In4Al2SbAs5 (P3m1)

In4Al2SbAs5 was modelled from In4Al2PAs5 (P3m1; itself made from InAs by substitution) by replacing P by Sb.

r2SCAN: meta-GGA DFT (VASP), gave the structure
HSEsol: hybrid DFT (VASP), at the r2SCAN geometry
PBEsol: plane-wave DFT (VASP), relaxed for itself

Computing times, on virtual CPUs of a shared Intel Xeon server
Method | k-points | One run
r2SCAN (VASP) | 7×7×1 | not given
r2SCAN (GPAW) | 7×7×1 | 1.8 min on 4 CPUs
PBEsol (VASP) | 7×7×1 | not given
r2SCAN+D3(BJ) (GPAW) | 7×7×1 | 11 min on 6 CPUs
HSEsol (VASP) | 4×4×1 | not given
One run is the wall time to compute the 12-atom cell from scratch, at fixed geometry with those k-points, plus any analysis of its bands, orbitals and charges, which differs between methods.

Spin-orbit coupling is left out of the properties listed below, though the crystal holds Sb. HSEsol is HSE06's screened hybrid on PBEsol in place of PBE. A review of the runs doubts the band gap from HSEsol (VASP), as the run may have ended in a false, metastable or unconverged electronic or spin state.

The crystal is trigonal (P3m1). Its primitive cell in extended XYZ format, in Å:
12
Lattice="4.2526 0 0 -2.1263 3.6828 0 0 0 21.1515" pbc="T T T"
Al 0 0 3.332
Al 2.126 1.228 14.146
Sb 0 0 6.005
As 2.126 1.228 2.626
As 0 0 13.425
As 2.126 1.228 9.835
As 0 0 20.185
As 2.126 1.228 16.61
In 2.126 1.228 21.112
In 0 0 10.765
In 2.126 1.228 7.212
In 0 0 17.541

Property | Method and value
Band gap (eV) | r2SCAN gives 0.00, HSEsol gives 0.18, PBEsol gives 0.00
Formation energy (eV/atom) | r2SCAN gives −0.376, PBEsol gives −0.193
Volume per atom (Å³) | r2SCAN gives 27.61, PBEsol gives 27.39
Bulk modulus (GPa) | r2SCAN gives 59, PBEsol gives 57

It has no band gap in r2SCAN. GAM in the program VASP disagrees on the formation energy, giving 0.059 eV/atom. The hybrid HSE06 in the program VASP has no result, as it failed a test of convergence. The tight-binding model GFN1-xTB has no result, as it failed a test of convergence.

At 0 K, PBEsol finds no imaginary vibration at the zone centre, though the machine-learned potential PET-OMat-S+D3(BJ) finds a vibration that is very soft or unstable.